Relaxed structures: C3H9ClPb

In C3H9ClPb at 4 GPa, every Pb atom was replaced by Ge or Sn. Each began in the structure of C3H9ClPb, and the atoms and the lattice relaxed at 4 GPa within its symmetry.

C3H9ClGe (P21/m), at 4 GPa, relaxed in HSE06+D3 (VASP):
{"group": "P2_1/m", "cell": {"a": 5.646, "b": 7.127, "c": 6.048, "beta": 91.25}, "sites": [["C", "2e", 0.2835, 0.25, 0.3256], ["C", "4f", 0.2578, 0.5226, 0.8356], ["Cl", "2e", 0.2372, 0.75, 0.3686], ["Ge", "2e", 0.3799, 0.75, 0.7117], ["H", "2e", 0.196, 0.25, 0.1636], ["H", "4f", 0.0819, 0.007, 0.7689], ["H", "4f", 0.2307, 0.1258, 0.4154], ["H", "4f", 0.2485, 0.5395, 0.0136], ["H", "4f", 0.3744, 0.0937, 0.7973]]}

C3H9ClGe (P21/m), at 4 GPa, relaxed in rVV10 (our DFT code):
{"group": "P2_1/m", "cell": {"a": 5.647, "b": 7.093, "c": 6.019, "beta": 92.0}, "sites": [["C", "2e", 0.2721, 0.25, 0.324], ["C", "4f", 0.2586, 0.5175, 0.8368], ["Cl", "2e", 0.2439, 0.75, 0.3602], ["Ge", "2e", 0.3868, 0.75, 0.7158], ["H", "2e", 0.1798, 0.25, 0.1611], ["H", "4f", 0.089, 0.0166, 0.7541], ["H", "4f", 0.223, 0.124, 0.4157], ["H", "4f", 0.233, 0.538, 0.0143], ["H", "4f", 0.3834, 0.0975, 0.811]]}

C3H9ClGe (P21/m), at 4 GPa, relaxed in r2SCAN+D3(BJ) (our DFT code):
{"group": "P2_1/m", "cell": {"a": 5.604, "b": 7.087, "c": 5.979, "beta": 91.48}, "sites": [["C", "2e", 0.2758, 0.25, 0.3268], ["C", "4f", 0.2606, 0.5208, 0.8402], ["Cl", "2e", 0.2385, 0.75, 0.3686], ["Ge", "2e", 0.3855, 0.75, 0.7166], ["H", "2e", 0.1823, 0.25, 0.1652], ["H", "4f", 0.0837, 0.0076, 0.7708], ["H", "4f", 0.2256, 0.1251, 0.419], ["H", "4f", 0.2505, 0.5368, 0.0202], ["H", "4f", 0.3775, 0.0962, 0.8014]]}

C3H9ClSn (P21/m), at 4 GPa, relaxed in HSE06+D3 (VASP):
{"group": "P2_1/m", "cell": {"a": 5.766, "b": 7.309, "c": 6.1, "beta": 92.57}, "sites": [["C", "2e", 0.2465, 0.25, 0.3288], ["C", "4f", 0.2577, 0.5034, 0.8417], ["Cl", "2e", 0.245, 0.75, 0.3472], ["H", "2e", 0.1522, 0.25, 0.1706], ["H", "4f", 0.0968, 0.0321, 0.753], ["H", "4f", 0.2023, 0.1286, 0.4201], ["H", "4f", 0.2251, 0.5217, 0.014], ["H", "4f", 0.3838, 0.1045, 0.8201], ["Sn", "2e", 0.3932, 0.75, 0.7206]]}

C3H9ClSn (P21/m), at 4 GPa, relaxed in rVV10 (our DFT code):
{"group": "P2_1/m", "cell": {"a": 5.766, "b": 7.274, "c": 6.093, "beta": 92.48}, "sites": [["C", "2e", 0.2337, 0.25, 0.3329], ["C", "4f", 0.258, 0.0013, 0.8448], ["Cl", "2e", 0.2472, 0.75, 0.3414], ["H", "2e", 0.1385, 0.25, 0.1739], ["H", "4f", 0.0982, 0.0365, 0.7517], ["H", "4f", 0.1918, 0.1267, 0.4252], ["H", "4f", 0.2215, 0.5195, 0.0173], ["H", "4f", 0.3863, 0.1098, 0.8257], ["Sn", "2e", 0.4003, 0.75, 0.7229]]}

C3H9ClSn (P21/m), at 4 GPa, relaxed in r2SCAN+D3(BJ) (our DFT code):
{"group": "P2_1/m", "cell": {"a": 5.727, "b": 7.264, "c": 6.047, "beta": 92.7}, "sites": [["C", "2e", 0.237, 0.25, 0.3311], ["C", "4f", 0.2593, 0.5015, 0.8458], ["Cl", "2e", 0.2473, 0.75, 0.3473], ["H", "2e", 0.1383, 0.25, 0.1734], ["H", "4f", 0.0974, 0.0319, 0.7547], ["H", "4f", 0.1952, 0.1278, 0.4242], ["H", "4f", 0.2259, 0.5195, 0.0194], ["H", "4f", 0.385, 0.1078, 0.8237], ["Sn", "2e", 0.4001, 0.75, 0.7254]]}
